Relaxed structures: SnSiGe2

Hydrostatic pressure was applied to SnSiGe2. The atoms and the lattice relaxed at each pressure.

SnSiGe2 (P3m1), relaxed in r2SCAN (VASP):
{"group": "P3m1", "cell": {"a": 4.108, "c": 6.819}, "sites": [["Ge", "1c", "2/3", "1/3", 0.5786], ["Ge", "1c", "2/3", "1/3", 0.9405], ["Si", "1a", 0, 0, 0.0492], ["Sn", "1a", 0, 0, 0.4318]]}

SnSiGe2 (P3m1), at 1.5 GPa, relaxed in r2SCAN (VASP):
{"group": "P3m1", "cell": {"a": 4.077, "c": 6.774}, "sites": [["Ge", "1c", "2/3", "1/3", 0.5791], ["Ge", "1c", "2/3", "1/3", 0.9407], ["Si", "1a", 0, 0, 0.0489], ["Sn", "1a", 0, 0, 0.4313]]}

SnSiGe2 (P3m1), at 1.5 GPa, relaxed in PBEsol (Quantum ESPRESSO):
{"group": "P3m1", "cell": {"a": 4.065, "c": 6.758}, "sites": [["Ge", "1c", "2/3", "1/3", 0.58], ["Ge", "1c", "2/3", "1/3", 0.9417], ["Si", "1a", 0, 0, 0.0483], ["Sn", "1a", 0, 0, 0.43]]}

SnSiGe2 (P3m1), at 3 GPa, relaxed in r2SCAN (VASP):
{"group": "P3m1", "cell": {"a": 4.049, "c": 6.735}, "sites": [["Ge", "1c", "2/3", "1/3", 0.5795], ["Ge", "1c", "2/3", "1/3", 0.9409], ["Si", "1a", 0, 0, 0.0488], ["Sn", "1a", 0, 0, 0.4307]]}

SnSiGe2 (P3m1), at 3 GPa, relaxed in PBEsol (Quantum ESPRESSO):
{"group": "P3m1", "cell": {"a": 4.035, "c": 6.719}, "sites": [["Ge", "1c", "2/3", "1/3", 0.5805], ["Ge", "1c", "2/3", "1/3", 0.9419], ["Si", "1a", 0, 0, 0.0481], ["Sn", "1a", 0, 0, 0.4294]]}

SnSiGe2 (P3m1), at 4.5 GPa, relaxed in r2SCAN (VASP):
{"group": "P3m1", "cell": {"a": 4.022, "c": 6.7}, "sites": [["Ge", "1c", "2/3", "1/3", 0.58], ["Ge", "1c", "2/3", "1/3", 0.9411], ["Si", "1a", 0, 0, 0.0486], ["Sn", "1a", 0, 0, 0.4302]]}

SnSiGe2 (P3m1), at 4.5 GPa, relaxed in PBEsol (Quantum ESPRESSO):
{"group": "P3m1", "cell": {"a": 4.008, "c": 6.683}, "sites": [["Ge", "1c", "2/3", "1/3", 0.5811], ["Ge", "1c", "2/3", "1/3", 0.9422], ["Si", "1a", 0, 0, 0.0479], ["Sn", "1a", 0, 0, 0.4289]]}

SnSiGe2 (P3m1), at 6 GPa, relaxed in r2SCAN (VASP):
{"group": "P3m1", "cell": {"a": 3.998, "c": 6.668}, "sites": [["Ge", "1c", "2/3", "1/3", 0.5805], ["Ge", "1c", "2/3", "1/3", 0.9413], ["Si", "1a", 0, 0, 0.0485], ["Sn", "1a", 0, 0, 0.4297]]}

SnSiGe2 (P3m1), at 6 GPa, relaxed in PBEsol (Quantum ESPRESSO):
{"group": "P3m1", "cell": {"a": 3.983, "c": 6.65}, "sites": [["Ge", "1c", "2/3", "1/3", 0.5816], ["Ge", "1c", "2/3", "1/3", 0.9424], ["Si", "1a", 0, 0, 0.0477], ["Sn", "1a", 0, 0, 0.4283]]}
